Relaxed structures: GaP

In GaP, one Ga atom in 24 was replaced by Al, As or Se. All runs used one cell of 48 atoms, in which the atoms and the lattice relaxed.

GaP (P63mc), relaxed in r2SCAN+D3(BJ):
{"group": "P6_3mc", "cell": {"a": 3.824, "c": 6.309}, "sites": [["Ga", "2b", "1/3", "2/3", 0.4998], ["P", "2b", "1/3", "2/3", 0.1262]]}

Al substituting for Ga in GaP (P63mc), 1 in 24, relaxed in r2SCAN:
{"group": "R3", "cell": {"a": 13.312, "c": 19.013}, "sites": [["Al", "3a", 0, 0, 0.1669], ["Ga", "3a", 0, 0, 0.4999], ["Ga", "3a", 0, 0, 0.8333], ["Ga", "9b", 0, 0.8333, 0.9998], ["Ga", "9b", 0, 0.8332, 0.3334], ["Ga", "9b", 0, 0.5, 0.1666], ["Ga", "9b", 0, 0.3334, 0.6666], ["Ga", "9b", 0.0002, 0.5002, 0.4999], ["Ga", "9b", 0.1666, 0.1666, 0.6666], ["Ga", "9b", 0.1667, 0.8332, 0.1667], ["P", "3a", 0, 0, 0.0421], ["P", "3a", 0, 0, 0.3754], ["P", "3a", 0, 0, 0.7087], ["P", "9b", 0, 0.5001, 0.3753], ["P", "9b", 0, 0.3334, 0.542], ["P", "9b", 0.0001, 0.5, 0.7087], ["P", "9b", 0.0001, 0.8335, 0.542], ["P", "9b", 0.1663, 0.6667, 0.8755], ["P", "9b", 0.1666, 0.1665, 0.8753], ["P", "9b", 0.1667, 0.3334, 0.3754]]}

Al substituting for Ga in GaP (P63mc), 1 in 24, relaxed in PBEsol:
{"group": "R3", "cell": {"a": 13.28, "c": 18.959}, "sites": [["Al", "3a", 0, 0, 0.3336], ["Ga", "3a", 0, 0, 0.6666], ["Ga", "3a", 0, 0, 0.9999], ["Ga", "9b", 0, 0.8333, 0.1665], ["Ga", "9b", 0, 0.5, 0.3333], ["Ga", "9b", 0, 0.3334, 0.8333], ["Ga", "9b", 0.0003, 0.5002, 0.6666], ["Ga", "9b", 0.1665, 0.6667, 0.1668], ["Ga", "9b", 0.1666, 0.1666, 0.8333], ["Ga", "9b", 0.1668, 0.8332, 0.3334], ["P", "3a", 0, 0, 0.2086], ["P", "3a", 0, 0, 0.542], ["P", "3a", 0, 0, 0.8753], ["P", "9b", 0, 0.5001, 0.542], ["P", "9b", 0, 0.3334, 0.7087], ["P", "9b", 0.0001, 0.5, 0.8754], ["P", "9b", 0.0001, 0.8335, 0.7087], ["P", "9b", 0.1661, 0.6667, 0.0422], ["P", "9b", 0.1666, 0.1665, 0.0419], ["P", "9b", 0.1667, 0.3334, 0.542]]}

Al substituting for Ga in GaP (P63mc), 1 in 24, relaxed in r2SCAN+D3(BJ):
{"group": "R3", "cell": {"a": 13.251, "c": 18.931}, "sites": [["Al", "3a", 0, 0, 0.3336], ["Ga", "3a", 0, 0, 0.6666], ["Ga", "3a", 0, 0, 0.9999], ["Ga", "9b", 0, 0.8332, 0.5], ["Ga", "9b", 0, 0.8333, 0.1665], ["Ga", "9b", 0, 0.5, 0.3333], ["Ga", "9b", 0, 0.3334, 0.8333], ["Ga", "9b", 0.0002, 0.5002, 0.6666], ["Ga", "9b", 0.1666, 0.1666, 0.8332], ["Ga", "9b", 0.1668, 0.8332, 0.3333], ["P", "3a", 0, 0, 0.2087], ["P", "3a", 0, 0, 0.542], ["P", "3a", 0, 0, 0.8754], ["P", "9b", 0, 0.5001, 0.542], ["P", "9b", 0, 0.3334, 0.7087], ["P", "9b", 0.0001, 0.5, 0.8754], ["P", "9b", 0.0001, 0.8335, 0.7087], ["P", "9b", 0.1663, 0.6667, 0.0422], ["P", "9b", 0.1666, 0.1665, 0.042], ["P", "9b", 0.1667, 0.3334, 0.5421]]}

As substituting for Ga in GaP (P63mc), 1 in 24, relaxed in r2SCAN:
{"group": "R3", "cell": {"a": 13.359, "c": 19.038}, "sites": [["As", "3a", 0, 0, 0.1683], ["Ga", "3a", 0, 0, 0.499], ["Ga", "3a", 0, 0, 0.8337], ["Ga", "9b", 0, 0.832, 0.9994], ["Ga", "9b", 0.0001, 0.5, 0.1667], ["Ga", "9b", 0.0001, 0.3334, 0.6667], ["Ga", "9b", 0.0001, 0.8317, 0.3344], ["Ga", "9b", 0.0029, 0.5012, 0.4994], ["Ga", "9b", 0.1663, 0.166, 0.6664], ["Ga", "9b", 0.1677, 0.3363, 0.1668], ["P", "3a", 0, 0, 0.0366], ["P", "3a", 0, 0, 0.374], ["P", "3a", 0, 0, 0.7088], ["P", "9b", 0.0001, 0.3332, 0.8754], ["P", "9b", 0.0004, 0.4998, 0.7091], ["P", "9b", 0.0004, 0.5004, 0.375], ["P", "9b", 0.001, 0.8351, 0.5417], ["P", "9b", 0.1557, 0.6668, 0.8776], ["P", "9b", 0.1666, 0.334, 0.3755], ["P", "9b", 0.1666, 0.1656, 0.875]]}

As substituting for Ga in GaP (P63mc), 1 in 24, relaxed in PBEsol:
{"group": "R3", "cell": {"a": 13.324, "c": 18.979}, "sites": [["As", "3a", 0, 0, 0.3349], ["Ga", "3a", 0, 0, 0.0005], ["Ga", "3a", 0, 0, 0.6658], ["Ga", "9b", 0.0001, 0.8317, 0.5011], ["Ga", "9b", 0.0001, 0.8319, 0.1661], ["Ga", "9b", 0.0001, 0.3334, 0.8334], ["Ga", "9b", 0.0001, 0.5001, 0.3334], ["Ga", "9b", 0.0028, 0.5011, 0.666], ["Ga", "9b", 0.1663, 0.166, 0.8331], ["Ga", "9b", 0.1676, 0.3361, 0.3335], ["P", "3a", 0, 0, 0.2032], ["P", "3a", 0, 0, 0.5407], ["P", "3a", 0, 0, 0.8756], ["P", "9b", 0.0003, 0.3336, 0.7087], ["P", "9b", 0.0004, 0.4998, 0.8758], ["P", "9b", 0.0004, 0.5004, 0.5416], ["P", "9b", 0.0009, 0.835, 0.7084], ["P", "9b", 0.1562, 0.6668, 0.0442], ["P", "9b", 0.1666, 0.334, 0.5422], ["P", "9b", 0.1667, 0.1657, 0.0416]]}

As substituting for Ga in GaP (P63mc), 1 in 24, relaxed in r2SCAN+D3(BJ):
{"group": "R3", "cell": {"a": 13.297, "c": 18.948}, "sites": [["As", "3a", 0, 0, 0.3352], ["Ga", "3a", 0, 0, 0.0004], ["Ga", "3a", 0, 0, 0.6656], ["Ga", "9b", 0, 0.8319, 0.1662], ["Ga", "9b", 0.0001, 0.5001, 0.3334], ["Ga", "9b", 0.0001, 0.3333, 0.8333], ["Ga", "9b", 0.0001, 0.8317, 0.501], ["Ga", "9b", 0.003, 0.5012, 0.666], ["Ga", "9b", 0.1662, 0.166, 0.833], ["Ga", "9b", 0.1676, 0.3363, 0.3333], ["P", "3a", 0, 0, 0.2037], ["P", "3a", 0, 0, 0.5405], ["P", "3a", 0, 0, 0.8755], ["P", "9b", 0, 0.3331, 0.0421], ["P", "9b", 0.0003, 0.4997, 0.8757], ["P", "9b", 0.0005, 0.5004, 0.5417], ["P", "9b", 0.001, 0.8351, 0.7084], ["P", "9b", 0.1557, 0.6668, 0.0442], ["P", "9b", 0.1666, 0.1656, 0.0418], ["P", "9b", 0.1666, 0.334, 0.5422]]}

Se substituting for Ga in GaP (P63mc), 1 in 24, spin-polarized, relaxed in r2SCAN:
{"group": "R3", "cell": {"a": 13.36, "c": 19.096}, "sites": [["Ga", "3a", 0, 0, 0.0002], ["Ga", "3a", 0, 0, 0.6667], ["Ga", "9b", 0.0002, 0.3331, 0.167], ["Ga", "9b", 0.0003, 0.829, 0.1644], ["Ga", "9b", 0.0006, 0.4997, 0.3335], ["Ga", "9b", 0.0018, 0.5009, 0.6665], ["Ga", "9b", 0.1653, 0.6669, 0.1689], ["Ga", "9b", 0.1665, 0.1663, 0.8335], ["Ga", "9b", 0.1677, 0.3354, 0.3347], ["P", "3a", 0, 0, 0.1962], ["P", "3a", 0, 0, 0.5421], ["P", "3a", 0, 0, 0.8758], ["P", "9b", 0.0001, 0.5001, 0.5421], ["P", "9b", 0.0005, 0.3334, 0.0426], ["P", "9b", 0.0008, 0.4999, 0.877], ["P", "9b", 0.0012, 0.8351, 0.7091], ["P", "9b", 0.154, 0.667, 0.0465], ["P", "9b", 0.1661, 0.3339, 0.5428], ["P", "9b", 0.1671, 0.166, 0.0408], ["Se", "3a", 0, 0, 0.3185]]}

Se substituting for Ga in GaP (P63mc), 1 in 24, spin-polarized, relaxed in PBEsol:
{"group": "R3", "cell": {"a": 13.318, "c": 19.043}, "sites": [["Ga", "3a", 0, 0, 0.0003], ["Ga", "3a", 0, 0, 0.667], ["Ga", "9b", 0.0002, 0.3331, 0.1669], ["Ga", "9b", 0.0003, 0.829, 0.1644], ["Ga", "9b", 0.0007, 0.4999, 0.3335], ["Ga", "9b", 0.0013, 0.5005, 0.6663], ["Ga", "9b", 0.1655, 0.667, 0.1691], ["Ga", "9b", 0.1666, 0.1663, 0.8336], ["Ga", "9b", 0.1672, 0.335, 0.3347], ["P", "3a", 0, 0, 0.1961], ["P", "3a", 0, 0, 0.5425], ["P", "3a", 0, 0, 0.8757], ["P", "9b", 0.0001, 0.5001, 0.5421], ["P", "9b", 0.0002, 0.3338, 0.7093], ["P", "9b", 0.0008, 0.8346, 0.7091], ["P", "9b", 0.0008, 0.4998, 0.877], ["P", "9b", 0.1559, 0.6671, 0.0462], ["P", "9b", 0.1661, 0.3339, 0.5427], ["P", "9b", 0.1669, 0.6675, 0.7074], ["Se", "3a", 0, 0, 0.3197]]}

Se substituting for Ga in GaP (P63mc), 1 in 24, spin-polarized, relaxed in r2SCAN+D3(BJ):
{"group": "R3", "cell": {"a": 13.295, "c": 19.017}, "sites": [["Ga", "3a", 0, 0, 0.5002], ["Ga", "3a", 0, 0, 0.8335], ["Ga", "9b", 0.0002, 0.3338, 0.6669], ["Ga", "9b", 0.0003, 0.829, 0.9976], ["Ga", "9b", 0.0007, 0.4997, 0.1668], ["Ga", "9b", 0.0015, 0.5007, 0.4997], ["Ga", "9b", 0.1654, 0.667, 0.0024], ["Ga", "9b", 0.1665, 0.1663, 0.6669], ["Ga", "9b", 0.1675, 0.3352, 0.1681], ["P", "3a", 0, 0, 0.0291], ["P", "3a", 0, 0, 0.3756], ["P", "3a", 0, 0, 0.7091], ["P", "9b", 0, 0.5001, 0.3755], ["P", "9b", 0, 0.3338, 0.5427], ["P", "9b", 0.0009, 0.4999, 0.7104], ["P", "9b", 0.001, 0.8349, 0.5425], ["P", "9b", 0.1546, 0.6671, 0.8799], ["P", "9b", 0.1661, 0.3339, 0.3761], ["P", "9b", 0.1671, 0.6677, 0.5407], ["Se", "3a", 0, 0, 0.1518]]}
